Relaxed structures: In2GaAl2Sb5

Hydrostatic pressure was applied to In2GaAl2Sb5. The atoms and the lattice relaxed at each pressure.

In2GaAl2Sb5 (R3m), relaxed in r2SCAN (our DFT code):
{"group": "R3m", "cell": {"a": 4.467, "c": 54.806}, "sites": [["Al", "3a", 0, 0, 0.3975], ["Al", "3a", 0, 0, 0.6027], ["Ga", "3a", 0, 0, 0], ["In", "3a", 0, 0, 0.2016], ["In", "3a", 0, 0, 0.7978], ["Sb", "3a", 0, 0, 0.1502], ["Sb", "3a", 0, 0, 0.3487], ["Sb", "3a", 0, 0, 0.5541], ["Sb", "3a", 0, 0, 0.7461], ["Sb", "3a", 0, 0, 0.9513]]}

In2GaAl2Sb5 (R3m), relaxed in PBEsol (our DFT code):
{"group": "R3m", "cell": {"a": 4.45, "c": 54.533}, "sites": [["Al", "3a", 0, 0, 0.3976], ["Al", "3a", 0, 0, 0.6028], ["Ga", "3a", 0, 0, 0.0001], ["In", "3a", 0, 0, 0.2016], ["In", "3a", 0, 0, 0.7978], ["Sb", "3a", 0, 0, 0.1502], ["Sb", "3a", 0, 0, 0.3486], ["Sb", "3a", 0, 0, 0.554], ["Sb", "3a", 0, 0, 0.7461], ["Sb", "3a", 0, 0, 0.9513]]}

In2GaAl2Sb5 (R3m), relaxed in AM05 (VASP):
{"group": "R3m", "cell": {"a": 4.465, "c": 54.713}, "sites": [["Al", "3a", 0, 0, 0.3976], ["Al", "3a", 0, 0, 0.6027], ["Ga", "3a", 0, 0, 0], ["In", "3a", 0, 0, 0.2016], ["In", "3a", 0, 0, 0.7979], ["Sb", "3a", 0, 0, 0.1502], ["Sb", "3a", 0, 0, 0.3486], ["Sb", "3a", 0, 0, 0.5539], ["Sb", "3a", 0, 0, 0.7462], ["Sb", "3a", 0, 0, 0.9513]]}

In2GaAl2Sb5 (R3m), relaxed in GAM (VASP):
{"group": "R3m", "cell": {"a": 4.577, "c": 56.095}, "sites": [["Al", "3a", 0, 0, 0.3975], ["Al", "3a", 0, 0, 0.6025], ["Ga", "3a", 0, 0, 0.9999], ["In", "3a", 0, 0, 0.202], ["In", "3a", 0, 0, 0.7979], ["Sb", "3a", 0, 0, 0.1502], ["Sb", "3a", 0, 0, 0.349], ["Sb", "3a", 0, 0, 0.5542], ["Sb", "3a", 0, 0, 0.7459], ["Sb", "3a", 0, 0, 0.951]]}

In2GaAl2Sb5 (R3m), relaxed in r2SCAN+D3(BJ)-ATM (our DFT code):
{"group": "R3m", "cell": {"a": 4.448, "c": 54.583}, "sites": [["Al", "3a", 0, 0, 0.3975], ["Al", "3a", 0, 0, 0.6028], ["Ga", "3a", 0, 0, 0], ["In", "3a", 0, 0, 0.2016], ["In", "3a", 0, 0, 0.7978], ["Sb", "3a", 0, 0, 0.1502], ["Sb", "3a", 0, 0, 0.3487], ["Sb", "3a", 0, 0, 0.5541], ["Sb", "3a", 0, 0, 0.746], ["Sb", "3a", 0, 0, 0.9513]]}

In2GaAl2Sb5 (R3m), relaxed in HSE12 (our DFT code):
{"group": "R3m", "cell": {"a": 4.453, "c": 54.662}, "sites": [["Al", "3a", 0, 0, 0.3974], ["Al", "3a", 0, 0, 0.6024], ["Ga", "3a", 0, 0, 0.0001], ["In", "3a", 0, 0, 0.2021], ["In", "3a", 0, 0, 0.7984], ["Sb", "3a", 0, 0, 0.0487], ["Sb", "3a", 0, 0, 0.2538], ["Sb", "3a", 0, 0, 0.4461], ["Sb", "3a", 0, 0, 0.6513], ["Sb", "3a", 0, 0, 0.8498]]}

In2GaAl2Sb5 (R3m), relaxed in LDA (CP2K):
{"group": "R3m", "cell": {"a": 4.411, "c": 54.05}, "sites": [["Al", "3a", 0, 0, 0.3972], ["Al", "3a", 0, 0, 0.6024], ["Ga", "3a", 0, 0, 0.9999], ["In", "3a", 0, 0, 0.2022], ["In", "3a", 0, 0, 0.7984], ["Sb", "3a", 0, 0, 0.0487], ["Sb", "3a", 0, 0, 0.2539], ["Sb", "3a", 0, 0, 0.446], ["Sb", "3a", 0, 0, 0.6513], ["Sb", "3a", 0, 0, 0.8498]]}

In2GaAl2Sb5 (R3m), at 0.5 GPa, relaxed in r2SCAN (our DFT code):
{"group": "R3m", "cell": {"a": 4.452, "c": 54.634}, "sites": [["Al", "3a", 0, 0, 0.3975], ["Al", "3a", 0, 0, 0.6028], ["Ga", "3a", 0, 0, 0], ["In", "3a", 0, 0, 0.2016], ["In", "3a", 0, 0, 0.7978], ["Sb", "3a", 0, 0, 0.1502], ["Sb", "3a", 0, 0, 0.3487], ["Sb", "3a", 0, 0, 0.5541], ["Sb", "3a", 0, 0, 0.7461], ["Sb", "3a", 0, 0, 0.9513]]}

In2GaAl2Sb5 (R3m), at 0.5 GPa, relaxed in PBEsol (our DFT code):
{"group": "R3m", "cell": {"a": 4.435, "c": 54.357}, "sites": [["Al", "3a", 0, 0, 0.3972], ["Al", "3a", 0, 0, 0.6024], ["Ga", "3a", 0, 0, 0.9999], ["In", "3a", 0, 0, 0.2022], ["In", "3a", 0, 0, 0.7984], ["Sb", "3a", 0, 0, 0.0487], ["Sb", "3a", 0, 0, 0.2539], ["Sb", "3a", 0, 0, 0.446], ["Sb", "3a", 0, 0, 0.6514], ["Sb", "3a", 0, 0, 0.8498]]}

In2GaAl2Sb5 (R3m), at 0.5 GPa, relaxed in GAM (VASP):
{"group": "R3m", "cell": {"a": 4.557, "c": 55.858}, "sites": [["Al", "3a", 0, 0, 0.3975], ["Al", "3a", 0, 0, 0.6026], ["Ga", "3a", 0, 0, 0.9999], ["In", "3a", 0, 0, 0.2019], ["In", "3a", 0, 0, 0.7979], ["Sb", "3a", 0, 0, 0.1502], ["Sb", "3a", 0, 0, 0.349], ["Sb", "3a", 0, 0, 0.5542], ["Sb", "3a", 0, 0, 0.7458], ["Sb", "3a", 0, 0, 0.951]]}

In2GaAl2Sb5 (R3m), at 0.5 GPa, relaxed in r2SCAN+D3(BJ)-ATM (our DFT code):
{"group": "R3m", "cell": {"a": 4.434, "c": 54.417}, "sites": [["Al", "3a", 0, 0, 0.3972], ["Al", "3a", 0, 0, 0.6025], ["Ga", "3a", 0, 0, 0], ["In", "3a", 0, 0, 0.2023], ["In", "3a", 0, 0, 0.7984], ["Sb", "3a", 0, 0, 0.0487], ["Sb", "3a", 0, 0, 0.254], ["Sb", "3a", 0, 0, 0.4459], ["Sb", "3a", 0, 0, 0.6514], ["Sb", "3a", 0, 0, 0.8498]]}

In2GaAl2Sb5 (R3m), at 0.5 GPa, relaxed in HSE12 (our DFT code):
{"group": "R3m", "cell": {"a": 4.438, "c": 54.496}, "sites": [["Al", "3a", 0, 0, 0.3976], ["Al", "3a", 0, 0, 0.6026], ["Ga", "3a", 0, 0, 0], ["In", "3a", 0, 0, 0.2016], ["In", "3a", 0, 0, 0.7979], ["Sb", "3a", 0, 0, 0.1502], ["Sb", "3a", 0, 0, 0.3487], ["Sb", "3a", 0, 0, 0.554], ["Sb", "3a", 0, 0, 0.7462], ["Sb", "3a", 0, 0, 0.9513]]}

In2GaAl2Sb5 (R3m), at 0.5 GPa, relaxed in LDA (CP2K):
{"group": "R3m", "cell": {"a": 4.397, "c": 53.886}, "sites": [["Al", "3a", 0, 0, 0.3975], ["Al", "3a", 0, 0, 0.6028], ["Ga", "3a", 0, 0, 0.0001], ["In", "3a", 0, 0, 0.2016], ["In", "3a", 0, 0, 0.7978], ["Sb", "3a", 0, 0, 0.1502], ["Sb", "3a", 0, 0, 0.3487], ["Sb", "3a", 0, 0, 0.554], ["Sb", "3a", 0, 0, 0.746], ["Sb", "3a", 0, 0, 0.9513]]}

In2GaAl2Sb5 (R3m), at 1 GPa, relaxed in r2SCAN (our DFT code):
{"group": "R3m", "cell": {"a": 4.438, "c": 54.469}, "sites": [["Al", "3a", 0, 0, 0.3972], ["Al", "3a", 0, 0, 0.6025], ["Ga", "3a", 0, 0, 0], ["In", "3a", 0, 0, 0.2023], ["In", "3a", 0, 0, 0.7984], ["Sb", "3a", 0, 0, 0.0487], ["Sb", "3a", 0, 0, 0.254], ["Sb", "3a", 0, 0, 0.4459], ["Sb", "3a", 0, 0, 0.6514], ["Sb", "3a", 0, 0, 0.8498]]}

In2GaAl2Sb5 (R3m), at 1 GPa, relaxed in PBEsol (our DFT code):
{"group": "R3m", "cell": {"a": 4.42, "c": 54.186}, "sites": [["Al", "3a", 0, 0, 0.3972], ["Al", "3a", 0, 0, 0.6024], ["Ga", "3a", 0, 0, 0.9999], ["In", "3a", 0, 0, 0.2023], ["In", "3a", 0, 0, 0.7984], ["Sb", "3a", 0, 0, 0.0486], ["Sb", "3a", 0, 0, 0.254], ["Sb", "3a", 0, 0, 0.4459], ["Sb", "3a", 0, 0, 0.6514], ["Sb", "3a", 0, 0, 0.8498]]}

In2GaAl2Sb5 (R3m), at 1 GPa, relaxed in GAM (VASP):
{"group": "R3m", "cell": {"a": 4.538, "c": 55.635}, "sites": [["Al", "3a", 0, 0, 0.3974], ["Al", "3a", 0, 0, 0.6025], ["Ga", "3a", 0, 0, 0.0001], ["In", "3a", 0, 0, 0.2022], ["In", "3a", 0, 0, 0.7981], ["Sb", "3a", 0, 0, 0.049], ["Sb", "3a", 0, 0, 0.2542], ["Sb", "3a", 0, 0, 0.4457], ["Sb", "3a", 0, 0, 0.6511], ["Sb", "3a", 0, 0, 0.8498]]}

In2GaAl2Sb5 (R3m), at 1 GPa, relaxed in r2SCAN+D3(BJ)-ATM (our DFT code):
{"group": "R3m", "cell": {"a": 4.42, "c": 54.258}, "sites": [["Al", "3a", 0, 0, 0.3975], ["Al", "3a", 0, 0, 0.6028], ["Ga", "3a", 0, 0, 0], ["In", "3a", 0, 0, 0.2016], ["In", "3a", 0, 0, 0.7977], ["Sb", "3a", 0, 0, 0.1502], ["Sb", "3a", 0, 0, 0.3486], ["Sb", "3a", 0, 0, 0.5542], ["Sb", "3a", 0, 0, 0.746], ["Sb", "3a", 0, 0, 0.9514]]}

In2GaAl2Sb5 (R3m), at 1 GPa, relaxed in HSE12 (our DFT code):
{"group": "R3m", "cell": {"a": 4.425, "c": 54.338}, "sites": [["Al", "3a", 0, 0, 0.3976], ["Al", "3a", 0, 0, 0.6027], ["Ga", "3a", 0, 0, 0], ["In", "3a", 0, 0, 0.2016], ["In", "3a", 0, 0, 0.7978], ["Sb", "3a", 0, 0, 0.1502], ["Sb", "3a", 0, 0, 0.3487], ["Sb", "3a", 0, 0, 0.554], ["Sb", "3a", 0, 0, 0.7462], ["Sb", "3a", 0, 0, 0.9513]]}

In2GaAl2Sb5 (R3m), at 1 GPa, relaxed in LDA (CP2K):
{"group": "R3m", "cell": {"a": 4.383, "c": 53.729}, "sites": [["Al", "3a", 0, 0, 0.3972], ["Al", "3a", 0, 0, 0.6025], ["Ga", "3a", 0, 0, 0.9999], ["In", "3a", 0, 0, 0.2023], ["In", "3a", 0, 0, 0.7984], ["Sb", "3a", 0, 0, 0.0486], ["Sb", "3a", 0, 0, 0.254], ["Sb", "3a", 0, 0, 0.4459], ["Sb", "3a", 0, 0, 0.6514], ["Sb", "3a", 0, 0, 0.8498]]}

In2GaAl2Sb5 (R3m), at 2 GPa, relaxed in r2SCAN (our DFT code):
{"group": "R3m", "cell": {"a": 4.412, "c": 54.161}, "sites": [["Al", "3a", 0, 0, 0.3975], ["Al", "3a", 0, 0, 0.6029], ["Ga", "3a", 0, 0, 0], ["In", "3a", 0, 0, 0.2016], ["In", "3a", 0, 0, 0.7977], ["Sb", "3a", 0, 0, 0.1502], ["Sb", "3a", 0, 0, 0.3486], ["Sb", "3a", 0, 0, 0.5542], ["Sb", "3a", 0, 0, 0.746], ["Sb", "3a", 0, 0, 0.9514]]}

In2GaAl2Sb5 (R3m), at 2 GPa, relaxed in PBEsol (our DFT code):
{"group": "R3m", "cell": {"a": 4.393, "c": 53.869}, "sites": [["Al", "3a", 0, 0, 0.3975], ["Al", "3a", 0, 0, 0.6029], ["Ga", "3a", 0, 0, 0.0001], ["In", "3a", 0, 0, 0.2015], ["In", "3a", 0, 0, 0.7976], ["Sb", "3a", 0, 0, 0.1502], ["Sb", "3a", 0, 0, 0.3486], ["Sb", "3a", 0, 0, 0.5541], ["Sb", "3a", 0, 0, 0.746], ["Sb", "3a", 0, 0, 0.9514]]}

In2GaAl2Sb5 (R3m), at 2 GPa, relaxed in AM05 (VASP):
{"group": "R3m", "cell": {"a": 4.405, "c": 54.018}, "sites": [["Al", "3a", 0, 0, 0.3972], ["Al", "3a", 0, 0, 0.6024], ["Ga", "3a", 0, 0, 0.9999], ["In", "3a", 0, 0, 0.2023], ["In", "3a", 0, 0, 0.7985], ["Sb", "3a", 0, 0, 0.0486], ["Sb", "3a", 0, 0, 0.2539], ["Sb", "3a", 0, 0, 0.446], ["Sb", "3a", 0, 0, 0.6514], ["Sb", "3a", 0, 0, 0.8498]]}

In2GaAl2Sb5 (R3m), at 2 GPa, relaxed in GAM (VASP):
{"group": "R3m", "cell": {"a": 4.503, "c": 55.227}, "sites": [["Al", "3a", 0, 0, 0.3974], ["Al", "3a", 0, 0, 0.6027], ["Ga", "3a", 0, 0, 0.9999], ["In", "3a", 0, 0, 0.2019], ["In", "3a", 0, 0, 0.7978], ["Sb", "3a", 0, 0, 0.1503], ["Sb", "3a", 0, 0, 0.3489], ["Sb", "3a", 0, 0, 0.5543], ["Sb", "3a", 0, 0, 0.7458], ["Sb", "3a", 0, 0, 0.951]]}

In2GaAl2Sb5 (R3m), at 2 GPa, relaxed in r2SCAN+D3(BJ)-ATM (our DFT code):
{"group": "R3m", "cell": {"a": 4.394, "c": 53.961}, "sites": [["Al", "3a", 0, 0, 0.3975], ["Al", "3a", 0, 0, 0.6029], ["Ga", "3a", 0, 0, 0], ["In", "3a", 0, 0, 0.2016], ["In", "3a", 0, 0, 0.7976], ["Sb", "3a", 0, 0, 0.1502], ["Sb", "3a", 0, 0, 0.3486], ["Sb", "3a", 0, 0, 0.5542], ["Sb", "3a", 0, 0, 0.7459], ["Sb", "3a", 0, 0, 0.9514]]}

In2GaAl2Sb5 (R3m), at 2 GPa, relaxed in HSE12 (our DFT code):
{"group": "R3m", "cell": {"a": 4.399, "c": 54.041}, "sites": [["Al", "3a", 0, 0, 0.3973], ["Al", "3a", 0, 0, 0.6024], ["Ga", "3a", 0, 0, 0], ["In", "3a", 0, 0, 0.2023], ["In", "3a", 0, 0, 0.7985], ["Sb", "3a", 0, 0, 0.0487], ["Sb", "3a", 0, 0, 0.2539], ["Sb", "3a", 0, 0, 0.4459], ["Sb", "3a", 0, 0, 0.6513], ["Sb", "3a", 0, 0, 0.8498]]}

In2GaAl2Sb5 (R3m), at 2 GPa, relaxed in LDA (CP2K):
{"group": "R3m", "cell": {"a": 4.357, "c": 53.436}, "sites": [["Al", "3a", 0, 0, 0.3976], ["Al", "3a", 0, 0, 0.6029], ["Ga", "3a", 0, 0, 0.0001], ["In", "3a", 0, 0, 0.2015], ["In", "3a", 0, 0, 0.7977], ["Sb", "3a", 0, 0, 0.1502], ["Sb", "3a", 0, 0, 0.3487], ["Sb", "3a", 0, 0, 0.5541], ["Sb", "3a", 0, 0, 0.746], ["Sb", "3a", 0, 0, 0.9514]]}
